Relaxed structures: Mg2GeO4

Biaxial strain was applied to Mg2GeO4 in the (110) plane. Positive strain is tensile. The atoms and the rest of the lattice relaxed, so that the only stress is the imposed one.

Mg2GeO4 (Fd-3m), relaxed in LDA (SIESTA):
{"group": "Fd-3m", "origin": 2, "cell": {"a": 8.215}, "sites": [["Ge", "8b", 0.125, 0.125, 0.625], ["Mg", "16c", 0, 0, 0], ["O", "32e", 0.001, 0.001, 0.249]]}

Mg2GeO4 (Fd-3m), -1% biaxial strain in the (110) plane, relaxed in PBEsol (VASP):
{"group": "Imma", "cell": {"a": 5.783, "b": 5.879, "c": 8.178}, "sites": [["Ge", "4e", 0, 0.25, 0.3743], ["Mg", "4a", 0, 0, 0], ["Mg", "4d", 0.25, 0.25, 0.75], ["O", "8h", 0, 0.0003, 0.7494], ["O", "8i", 0.2482, 0.25, 0]]}

Mg2GeO4 (Fd-3m), -1% biaxial strain in the (110) plane, relaxed in LDA (SIESTA):
{"group": "Imma", "cell": {"a": 5.751, "b": 5.847, "c": 8.133}, "sites": [["Ge", "4e", 0, 0.25, 0.3743], ["Mg", "4a", 0, 0, 0], ["Mg", "4d", 0.25, 0.25, 0.75], ["O", "8h", 0, 0.0023, 0.7503], ["O", "8i", 0.2463, 0.25, 0.9992]]}

Mg2GeO4 (Fd-3m), +1% biaxial strain in the (110) plane, relaxed in PBEsol (VASP):
{"group": "Imma", "cell": {"a": 5.806, "b": 5.899, "c": 8.343}, "sites": [["Ge", "4e", 0, 0.25, 0.3745], ["Mg", "4a", 0, 0, 0], ["Mg", "4d", 0.25, 0.25, 0.75], ["O", "8h", 0, 0.0014, 0.25], ["O", "8i", 0.2499, 0.25, 0.9994]]}

Mg2GeO4 (Fd-3m), +1% biaxial strain in the (110) plane, relaxed in LDA (SIESTA):
{"group": "Imma", "cell": {"a": 5.774, "b": 5.867, "c": 8.297}, "sites": [["Ge", "4e", 0, 0.25, 0.3743], ["Mg", "4a", 0, 0, 0], ["Mg", "4d", 0.25, 0.25, 0.75], ["O", "8h", 0, 0.0005, 0.7512], ["O", "8i", 0.2481, 0.25, 0.9984]]}

Mg2GeO4 (Fd-3m), +2% biaxial strain in the (110) plane, relaxed in PBEsol (VASP):
{"group": "Imma", "cell": {"a": 5.774, "b": 5.958, "c": 8.426}, "sites": [["Ge", "4e", 0, 0.25, 0.374], ["Mg", "4a", 0, 0, 0], ["Mg", "4d", 0.25, 0.25, 0.75], ["O", "8h", 0, 0.0028, 0.2502], ["O", "8i", 0.2498, 0.25, 0.999]]}

Mg2GeO4 (Fd-3m), +2% biaxial strain in the (110) plane, relaxed in LDA (SIESTA):
{"group": "Imma", "cell": {"a": 5.741, "b": 5.925, "c": 8.379}, "sites": [["Ge", "4e", 0, 0.25, 0.3738], ["Mg", "4a", 0, 0, 0], ["Mg", "4d", 0.25, 0.25, 0.75], ["O", "8h", 0, 0.001, 0.2488], ["O", "8i", 0.2482, 0.25, 0.9978]]}

Mg2GeO4 (Fd-3m), +2% biaxial strain in the (110) plane, other dimensions held, relaxed in PBEsol (VASP):
{"group": "Imma", "cell": {"a": 5.841, "b": 5.958, "c": 8.426}, "sites": [["Ge", "4e", 0, 0.25, 0.3744], ["Mg", "4a", 0, 0, 0], ["Mg", "4d", 0.25, 0.25, 0.75], ["O", "8h", 0, 0.0022, 0.2504], ["O", "8i", 0.2497, 0.25, 0.5003]]}

Mg2GeO4 (Fd-3m), +2% biaxial strain in the (110) plane, other dimensions held, relaxed in LDA (SIESTA):
{"group": "Imma", "cell": {"a": 5.809, "b": 5.925, "c": 8.379}, "sites": [["Ge", "4e", 0, 0.25, 0.3743], ["Mg", "4a", 0, 0, 0], ["Mg", "4d", 0.25, 0.25, 0.75], ["O", "8h", 0, 0.0004, 0.2491], ["O", "8i", 0.2486, 0.25, 0.9985]]}
